Relaxed structures: TlGaSSe

A uniaxial stress strained TlGaSSe along [11-20]. Positive strain is tensile. Indices refer to the conventional cell of the ordered crystal (P-6m2). The atoms and the rest of the lattice relaxed, so that the only stress is the imposed one.

TlGaSSe (P-6m2), +1% uniaxial strain along [11-20], relaxed in rVV10:
{"group": "Amm2", "cell": {"a": 16.226, "b": 3.966, "c": 6.781}, "sites": [["Ga", "4c", 0.4231, 0, 0.3272], ["S", "4c", 0.3648, 0, 0.9932], ["Se", "4c", 0.1814, 0, 0.3408], ["Tl", "4c", 0.0891, 0, 0.0055]]}

TlGaSSe (P-6m2), +2% uniaxial strain along [11-20], relaxed in rVV10:
{"group": "Amm2", "cell": {"a": 16.207, "b": 4.005, "c": 6.752}, "sites": [["Ga", "4c", 0.4229, 0, 0.3194], ["S", "4c", 0.3649, 0, 0.9847], ["Se", "4c", 0.1813, 0, 0.3501], ["Tl", "4c", 0.0893, 0, 0.0124]]}

TlGaSSe (P-6m2), +3% uniaxial strain along [11-20], relaxed in rVV10:
{"group": "Amm2", "cell": {"a": 16.147, "b": 4.044, "c": 6.736}, "sites": [["Ga", "4c", 0.4226, 0, 0.3248], ["S", "4c", 0.3648, 0, 0.9895], ["Se", "4c", 0.1814, 0, 0.3461], ["Tl", "4c", 0.0896, 0, 0.0063]]}

TlGaSSe (P-6m2), +3% uniaxial strain along [11-20], other dimensions held, relaxed in rVV10:
{"group": "Amm2", "cell": {"a": 16.276, "b": 4.044, "c": 6.801}, "sites": [["Ga", "4c", 0.423, 0, 0.3295], ["S", "4c", 0.366, 0, 0.9949], ["Se", "4c", 0.1799, 0, 0.3402], ["Tl", "4c", 0.0892, 0, 0.0021]]}
